Crystal record: WTaCo8Al2 (P3m1)

This crystal was built from NbMoCo8Al2 (P3m1; itself made from NbCo4Al by substitution) by replacing Nb by W, then replacing Mo by Ta.

How was it computed?
PBEsol: plane-wave DFT (our DFT code), gave the structure
HSE06: hybrid DFT (our DFT code), at the PBEsol geometry

Computing times, on virtual CPUs of a shared AMD EPYC server
Method | k-points | One run
PBEsol (our DFT code) | 8×8×4 | 2.7 min on 1 CPU
r2SCAN (VASP) | 8×8×4 | not given
HSE06 (our DFT code) | 8×8×4 | 2.5 min on 16 CPUs
HISS (our DFT code) | 8×8×4 | 4 min on 16 CPUs
PBEsol+DMFT (w2dynamics) | 10×10×6 | not given
One run is the wall time to compute the 12-atom cell from scratch, at fixed geometry with those k-points, plus any analysis of its bands, orbitals and charges, which differs between methods. DMFT's k-points and times are for primitive cells, which can have fewer atoms, and one run covers its bands and all the iterations of its loop.

HSE06 tends to make a metal's bands too wide and its moments too large, so a GGA is often nearer to measurement. Bulk WTaCo8Al2 was computed with parallel spins. At its relaxed geometry under PBEsol, one antiparallel start ends within 15 meV per magnetic atom, so the true order is left open.

What does the calculation predict?
Property | Method and value
Formation energy (eV/atom) | PBEsol gives −0.190
Spin moment per atom (μB) | PBEsol gives 0.23, HSE06 gives 1.21
Volume per atom (Å³) | PBEsol gives 11.67

It has no band gap in PBEsol, and the states at the Fermi level are mainly Co d. It has none in HSE06 or HISS either. The force field EAM disagrees on the volume per atom, giving 13.16 Å³. r2SCAN-L in the program VASP has no result, as it failed a test of convergence. Dynamical mean-field theory (PBEsol+DMFT in w2dynamics; U = 7.3 eV and J = 0.88 eV on Co d) describes the paramagnet at 600 K. Such results depend on U and J. The paramagnet is a Fermi liquid. It has a mass enhancement of 1.5 and no large unscreened d moment.

What is known of its stability?
At 0 K, the machine-learned potential PET-OMat-S finds no imaginary vibration in a supercell of 48 atoms.

Where are the atoms?
data_WTaCo8Al2
_symmetry_space_group_name_H-M 'P3m1'
_symmetry_Int_Tables_number 156
_cell_length_a 4.643
_cell_length_b 4.643
_cell_length_c 7.505
_cell_angle_alpha 90
_cell_angle_beta 90
_cell_angle_gamma 120
loop_
_atom_site_label
_atom_site_fract_x
_atom_site_fract_y
_atom_site_fract_z
Al1 0.6667 0.3333 0.4479
Al2 0.3333 0.6667 0.5542
Co1 0 0 0.4996
Co2 0 0 0.0004
Co3 0.1697 0.3393 0.2506
Co4 0.3378 0.1689 0.7516
W1 0.3333 0.6667 0.9141
Ta1 0.6667 0.3333 0.0774